Relaxed structures: InGa3Al2P6

A uniaxial stress strained InGa3Al2P6 along [010]. Positive strain is tensile. Indices refer to the conventional cell of the ordered crystal (Pm). The atoms and the rest of the lattice relaxed, so that the only stress is the imposed one.

InGa3Al2P6 (Pm), +0.5% uniaxial strain along [010], relaxed in PBE (VASP):
{"group": "Pm", "cell": {"a": 5.558, "b": 3.961, "c": 11.854, "beta": 90.03}, "sites": [["Al", "1a", 0.0018, 0, 0.3331], ["Al", "1a", 0.9986, 0, 0.0065], ["Ga", "1a", 0.9992, 0, 0.6595], ["Ga", "1b", 0.5011, 0.5, 0.1714], ["Ga", "1b", 0.5013, 0.5, 0.4955], ["In", "1b", 0.4989, 0.5, 0.8337], ["P", "1a", 0.2155, 0, 0.8336], ["P", "1a", 0.2544, 0, 0.1691], ["P", "1a", 0.255, 0, 0.4968], ["P", "1b", 0.7567, 0.5, 0.3334], ["P", "1b", 0.7578, 0.5, 0.6558], ["P", "1b", 0.7598, 0.5, 0.0115]]}

InGa3Al2P6 (Pm), +1% uniaxial strain along [010], relaxed in PBE (VASP):
{"group": "Pm", "cell": {"a": 5.546, "b": 3.981, "c": 11.853, "beta": 90.03}, "sites": [["Al", "1a", 0.0015, 0, 0.3331], ["Al", "1a", 0.9982, 0, 0.0066], ["Ga", "1a", 0.9988, 0, 0.6595], ["Ga", "1b", 0.5008, 0.5, 0.1714], ["Ga", "1b", 0.5011, 0.5, 0.4955], ["In", "1b", 0.4984, 0.5, 0.8337], ["P", "1a", 0.2158, 0, 0.8336], ["P", "1a", 0.2546, 0, 0.1691], ["P", "1a", 0.2553, 0, 0.4968], ["P", "1b", 0.7572, 0.5, 0.3334], ["P", "1b", 0.7581, 0.5, 0.6558], ["P", "1b", 0.7602, 0.5, 0.0115]]}

InGa3Al2P6 (Pm), +1.5% uniaxial strain along [010], relaxed in PBE (VASP):
{"group": "Pm", "cell": {"a": 5.533, "b": 4.001, "c": 11.852, "beta": 90.03}, "sites": [["Al", "1a", 0.0012, 0, 0.3331], ["Al", "1a", 0.9978, 0, 0.0066], ["Ga", "1a", 0.9985, 0, 0.6595], ["Ga", "1b", 0.5006, 0.5, 0.1714], ["Ga", "1b", 0.5009, 0.5, 0.4955], ["In", "1b", 0.4978, 0.5, 0.8337], ["P", "1a", 0.2161, 0, 0.8336], ["P", "1a", 0.2549, 0, 0.1691], ["P", "1a", 0.2556, 0, 0.4968], ["P", "1b", 0.7576, 0.5, 0.3334], ["P", "1b", 0.7584, 0.5, 0.6559], ["P", "1b", 0.7607, 0.5, 0.0114]]}

InGa3Al2P6 (Pm), +1.5% uniaxial strain along [010], other dimensions held, relaxed in PBE (VASP):
{"group": "Pm", "cell": {"a": 5.571, "b": 4.001, "c": 11.856, "beta": 90.03}, "sites": [["Al", "1a", 0.0013, 0, 0.3331], ["Al", "1a", 0.9978, 0, 0.0066], ["Ga", "1a", 0.9986, 0, 0.6596], ["Ga", "1b", 0.5007, 0.5, 0.1713], ["Ga", "1b", 0.5009, 0.5, 0.4955], ["In", "1b", 0.4977, 0.5, 0.8337], ["P", "1a", 0.2163, 0, 0.8336], ["P", "1a", 0.2548, 0, 0.1691], ["P", "1a", 0.2555, 0, 0.4968], ["P", "1b", 0.7574, 0.5, 0.3334], ["P", "1b", 0.7583, 0.5, 0.6559], ["P", "1b", 0.7605, 0.5, 0.0114]]}
